Relaxed structures: HfGeO4

Biaxial strain was applied to HfGeO4 in the (001) plane. Positive strain is tensile. The atoms and the rest of the lattice relaxed, so that the only stress is the imposed one.

HfGeO4 (I41/a), relaxed in AM05 (SIESTA):
{"group": "I4_1/a", "origin": 2, "cell": {"a": 4.862, "c": 10.481}, "sites": [["Ge", "4a", 0, 0.25, 0.125], ["Hf", "4b", 0, 0.25, 0.625], ["O", "16f", 0.1772, 0.0198, 0.7909]]}

HfGeO4 (I41/a), -1.2% biaxial strain in the (001) plane, relaxed in r2SCAN (our DFT code):
{"group": "I4_1/a", "origin": 2, "cell": {"a": 4.796, "c": 10.631}, "sites": [["Ge", "4a", 0, 0.25, 0.125], ["Hf", "4b", 0, 0.25, 0.625], ["O", "16f", 0.1741, 0.0178, 0.7931]]}

HfGeO4 (I41/a), -1.2% biaxial strain in the (001) plane, relaxed in PBEsol (our DFT code):
{"group": "I4_1/a", "origin": 2, "cell": {"a": 4.795, "c": 10.591}, "sites": [["Ge", "4a", 0, 0.25, 0.125], ["Hf", "4b", 0, 0.25, 0.625], ["O", "16f", 0.1759, 0.0182, 0.7919]]}

HfGeO4 (I41/a), -1.2% biaxial strain in the (001) plane, relaxed in AM05 (SIESTA):
{"group": "I4_1/a", "origin": 2, "cell": {"a": 4.804, "c": 10.587}, "sites": [["Ge", "4a", 0, 0.25, 0.125], ["Hf", "4b", 0, 0.25, 0.625], ["O", "16f", 0.1785, 0.0192, 0.7908]]}

HfGeO4 (I41/a), +1.2% biaxial strain in the (001) plane, relaxed in r2SCAN (our DFT code):
{"group": "I4_1/a", "origin": 2, "cell": {"a": 4.913, "c": 10.417}, "sites": [["Ge", "4a", 0, 0.25, 0.125], ["Hf", "4b", 0, 0.25, 0.625], ["O", "16f", 0.1705, 0.0188, 0.7934]]}

HfGeO4 (I41/a), +1.2% biaxial strain in the (001) plane, relaxed in PBEsol (our DFT code):
{"group": "I4_1/a", "origin": 2, "cell": {"a": 4.911, "c": 10.382}, "sites": [["Ge", "4a", 0, 0.25, 0.125], ["Hf", "4b", 0, 0.25, 0.625], ["O", "16f", 0.1726, 0.0192, 0.7923]]}

HfGeO4 (I41/a), +1.2% biaxial strain in the (001) plane, relaxed in AM05 (SIESTA):
{"group": "I4_1/a", "origin": 2, "cell": {"a": 4.921, "c": 10.382}, "sites": [["Ge", "4a", 0, 0.25, 0.125], ["Hf", "4b", 0, 0.25, 0.625], ["O", "16f", 0.1756, 0.0205, 0.7911]]}

HfGeO4 (I41/a), +2.4% biaxial strain in the (001) plane, relaxed in r2SCAN (our DFT code):
{"group": "I4_1/a", "origin": 2, "cell": {"a": 4.971, "c": 10.318}, "sites": [["Ge", "4a", 0, 0.25, 0.125], ["Hf", "4b", 0, 0.25, 0.625], ["O", "16f", 0.1681, 0.0194, 0.7934]]}

HfGeO4 (I41/a), +2.4% biaxial strain in the (001) plane, relaxed in PBEsol (our DFT code):
{"group": "I4_1/a", "origin": 2, "cell": {"a": 4.969, "c": 10.286}, "sites": [["Ge", "4a", 0, 0.25, 0.125], ["Hf", "4b", 0, 0.25, 0.625], ["O", "16f", 0.1704, 0.0199, 0.7925]]}

HfGeO4 (I41/a), +2.4% biaxial strain in the (001) plane, relaxed in AM05 (SIESTA):
{"group": "I4_1/a", "origin": 2, "cell": {"a": 4.979, "c": 10.293}, "sites": [["Ge", "4a", 0, 0.25, 0.125], ["Hf", "4b", 0, 0.25, 0.625], ["O", "16f", 0.1735, 0.0213, 0.7914]]}

HfGeO4 (I41/a), +2.4% biaxial strain in the (001) plane, other dimensions held, relaxed in r2SCAN (our DFT code):
{"group": "I4_1/a", "origin": 2, "cell": {"a": 4.971, "c": 10.52}, "sites": [["Ge", "4a", 0, 0.25, 0.125], ["Hf", "4b", 0, 0.25, 0.625], ["O", "16f", 0.1695, 0.0195, 0.7946]]}

HfGeO4 (I41/a), +2.4% biaxial strain in the (001) plane, other dimensions held, relaxed in PBEsol (our DFT code):
{"group": "I4_1/a", "origin": 2, "cell": {"a": 4.969, "c": 10.483}, "sites": [["Ge", "4a", 0, 0.25, 0.125], ["Hf", "4b", 0, 0.25, 0.625], ["O", "16f", 0.1715, 0.0202, 0.7935]]}

HfGeO4 (I41/a), +2.4% biaxial strain in the (001) plane, other dimensions held, relaxed in AM05 (SIESTA):
{"group": "I4_1/a", "origin": 2, "cell": {"a": 4.979, "c": 10.48}, "sites": [["Ge", "4a", 0, 0.25, 0.125], ["Hf", "4b", 0, 0.25, 0.625], ["O", "16f", 0.1744, 0.0217, 0.7923]]}
